Relaxed structures: Pb5S3Se2

Biaxial strain was applied to Pb5S3Se2 in the (0001) plane. Positive strain is tensile. Indices refer to the conventional cell of the ordered crystal (R-3m). On the cubic axes of the simpler crystal in which S and Se aren't told apart, (0001) is of the type {111}. The atoms and the rest of the lattice relaxed, so that the only stress is the imposed one.

Pb5S3Se2 (R-3m), relaxed in RPBE (VASP):
{"group": "R-3m", "cell": {"a": 4.347, "c": 53.261}, "sites": [["Pb", "3a", 0, 0, 0], ["Pb", "6c", 0, 0, 0.1991], ["Pb", "6c", 0, 0, 0.4029], ["S", "3b", 0, 0, 0.5], ["S", "6c", 0, 0, 0.1019], ["Se", "6c", 0, 0, 0.2986]]}

Pb5S3Se2 (R-3m), +1.5% biaxial strain in the (0001) plane, relaxed in PBEsol (Quantum ESPRESSO):
{"group": "R-3m", "cell": {"a": 4.289, "c": 50.892}, "sites": [["Pb", "3a", 0, 0, 0], ["Pb", "6c", 0, 0, 0.199], ["Pb", "6c", 0, 0, 0.4031], ["S", "3b", 0, 0, 0.5], ["S", "6c", 0, 0, 0.102], ["Se", "6c", 0, 0, 0.2985]]}

Pb5S3Se2 (R-3m), +1.5% biaxial strain in the (0001) plane, relaxed in RPBE (VASP):
{"group": "R-3m", "cell": {"a": 4.412, "c": 52.516}, "sites": [["Pb", "3a", 0, 0, 0], ["Pb", "6c", 0, 0, 0.199], ["Pb", "6c", 0, 0, 0.4029], ["S", "3b", 0, 0, 0.5], ["S", "6c", 0, 0, 0.1019], ["Se", "6c", 0, 0, 0.2986]]}

Pb5S3Se2 (R-3m), +3% biaxial strain in the (0001) plane, relaxed in PBEsol (Quantum ESPRESSO):
{"group": "R-3m", "cell": {"a": 4.353, "c": 49.977}, "sites": [["Pb", "3a", 0, 0, 0], ["Pb", "6c", 0, 0, 0.199], ["Pb", "6c", 0, 0, 0.4032], ["S", "3b", 0, 0, 0.5], ["S", "6c", 0, 0, 0.102], ["Se", "6c", 0, 0, 0.2984]]}

Pb5S3Se2 (R-3m), +3% biaxial strain in the (0001) plane, relaxed in RPBE (VASP):
{"group": "R-3m", "cell": {"a": 4.477, "c": 51.764}, "sites": [["Pb", "3a", 0, 0, 0], ["Pb", "6c", 0, 0, 0.199], ["Pb", "6c", 0, 0, 0.403], ["S", "3b", 0, 0, 0.5], ["S", "6c", 0, 0, 0.1019], ["Se", "6c", 0, 0, 0.2986]]}

Pb5S3Se2 (R-3m), +4.5% biaxial strain in the (0001) plane, relaxed in PBEsol (Quantum ESPRESSO):
{"group": "R-3m", "cell": {"a": 4.416, "c": 49.043}, "sites": [["Pb", "3a", 0, 0, 0], ["Pb", "6c", 0, 0, 0.1989], ["Pb", "6c", 0, 0, 0.4033], ["S", "3b", 0, 0, 0.5], ["S", "6c", 0, 0, 0.1021], ["Se", "6c", 0, 0, 0.2984]]}

Pb5S3Se2 (R-3m), +4.5% biaxial strain in the (0001) plane, relaxed in RPBE (VASP):
{"group": "R-3m", "cell": {"a": 4.542, "c": 51.003}, "sites": [["Pb", "3a", 0, 0, 0], ["Pb", "6c", 0, 0, 0.199], ["Pb", "6c", 0, 0, 0.403], ["S", "3b", 0, 0, 0.5], ["S", "6c", 0, 0, 0.1019], ["Se", "6c", 0, 0, 0.2985]]}

Pb5S3Se2 (R-3m), +4.5% biaxial strain in the (0001) plane, other dimensions held, relaxed in PBEsol (Quantum ESPRESSO):
{"group": "R-3m", "cell": {"a": 4.416, "c": 51.742}, "sites": [["Pb", "3a", 0, 0, 0], ["Pb", "6c", 0, 0, 0.199], ["Pb", "6c", 0, 0, 0.403], ["S", "3b", 0, 0, 0.5], ["S", "6c", 0, 0, 0.1019], ["Se", "6c", 0, 0, 0.2985]]}

Pb5S3Se2 (R-3m), +4.5% biaxial strain in the (0001) plane, other dimensions held, relaxed in RPBE (VASP):
{"group": "R-3m", "cell": {"a": 4.542, "c": 53.259}, "sites": [["Pb", "3a", 0, 0, 0], ["Pb", "6c", 0, 0, 0.1991], ["Pb", "6c", 0, 0, 0.4028], ["S", "3b", 0, 0, 0.5], ["S", "6c", 0, 0, 0.1018], ["Se", "6c", 0, 0, 0.2986]]}
